Y2Ir4InGe3 (P-4m2)

This crystal was modelled from Ca2Ir4InGe3 (P-4m2) by replacing Ca by Y.

The geometry is from r2SCAN (our DFT code, 500 eV cutoff) under symmetry constraints. Values from the hybrid HSE06 (our DFT code), PBEsol (our DFT code) and the machine-learned potential PET-OMat-S follow a separate relaxation.

Computing times, on virtual CPUs of a shared AMD EPYC server
Method | k-points | One run
r2SCAN (our DFT code) | 7×7×3 | 52 s on 1 CPU
r2SCAN (VASP) | 7×7×3 | not given
PBEsol (our DFT code) | 7×7×3 | 47 s on 1 CPU
r2SCAN+SOC (our DFT code) | 7×7×3 | 74 s on 2 CPUs
mBEEF (VASP) | 7×7×3 | not given
HSE06 (our DFT code) | 7×7×3 | 59 s on 6 CPUs
HSEsol (our DFT code) | 7×7×3 | 62 s on 6 CPUs
PET-OMat-S | n/a | under 1 s on 1 CPU
One run is the wall time to compute the 10-atom cell from scratch, at fixed geometry with those k-points, plus any analysis of its bands, orbitals and charges, which differs between methods.

A machine-learned potential finds that this structure, once disturbed, distorts and gains at least 20 meV per atom. HSE06 tends to make a metal's bands too wide and its moments too large, so a GGA is often nearer to measurement. The density of states is a broadened average over interpolated bands, and can be 20% or more from the value at the Fermi level itself.

The crystal is tetragonal, P-4m2 (No. 115), with a = 4.155 Å, c = 10.673 Å. Its sites are Y 2g (0, 1/2, 0.2401); Ge 1d (0, 0, 1/2), 2g (1/2, 0, 0.1263); In 1c (1/2, 1/2, 1/2); Ir 1a (0, 0, 0), 1b (1/2, 1/2, 0), 2g (1/2, 0, 0.3499).

Property | Method and value
Formation energy (eV/atom) | r2SCAN gives −0.755, HSE06 gives −0.816, PBEsol gives −0.673, PET-OMat-S gives −0.661
Volume per atom (Å³) | r2SCAN gives 18.42, HSE06 gives 18.31, PBEsol gives 18.16, PET-OMat-S gives 18.84
Bulk modulus (GPa) | PET-OMat-S gives 144
Density of states at E_F (states/eV per atom) | r2SCAN gives 0.54, HSE06 gives 0.46, PBEsol gives 0.57

It has no band gap in r2SCAN. It has none in HSE06 or HSEsol either.

At 0 K, PET-OMat-S finds it unstable, with imaginary vibration in a supercell of 40 atoms (down to 60i cm⁻¹).